Relaxed structures: Zr2FePt3

Shear strain was applied to Zr2FePt3 between [0001] and [1-100]. The strain is the decrease of the right angle between them, in hundredths of a radian. Indices refer to the conventional cell of the ordered crystal (R-3m). On the cubic axes of the simpler crystal in which Fe and Pt aren't told apart, [0001] is of the type <111> and [1-100] is of the type <211>. Only the atoms relaxed in the strained cells.

Zr2FePt3 (R-3m), +1.8% shear strain between [0001] and [1-100], spin-polarized, relaxed in PBEsol (VASP):
{"group": "C2/m", "cell": {"a": 8.76, "b": 5.271, "c": 5.046, "beta": 122.58}, "sites": [["Fe", "2d", 0, 0.5, 0.5], ["Pt", "2b", 0, 0.5, 0], ["Pt", "4f", 0.25, 0.25, 0.5], ["Zr", "4i", 0.1283, 0, 0.8742]]}

Zr2FePt3 (R-3m), +3.6% shear strain between [0001] and [1-100], spin-polarized, relaxed in PBEsol (VASP):
{"group": "C2/m", "cell": {"a": 8.812, "b": 5.271, "c": 5.002, "beta": 122.35}, "sites": [["Fe", "2d", 0, 0.5, 0.5], ["Pt", "2b", 0, 0.5, 0], ["Pt", "4f", 0.25, 0.25, 0.5], ["Zr", "4i", 0.129, 0, 0.8756]]}

Zr2FePt3 (R-3m), +5.4% shear strain between [0001] and [1-100], spin-polarized, relaxed in PBEsol (VASP):
{"group": "C2/m", "cell": {"a": 8.864, "b": 5.271, "c": 4.958, "beta": 122.13}, "sites": [["Fe", "2d", 0, 0.5, 0.5], ["Pt", "2b", 0, 0.5, 0], ["Pt", "4f", 0.25, 0.25, 0.5], ["Zr", "4i", 0.1296, 0, 0.8769]]}
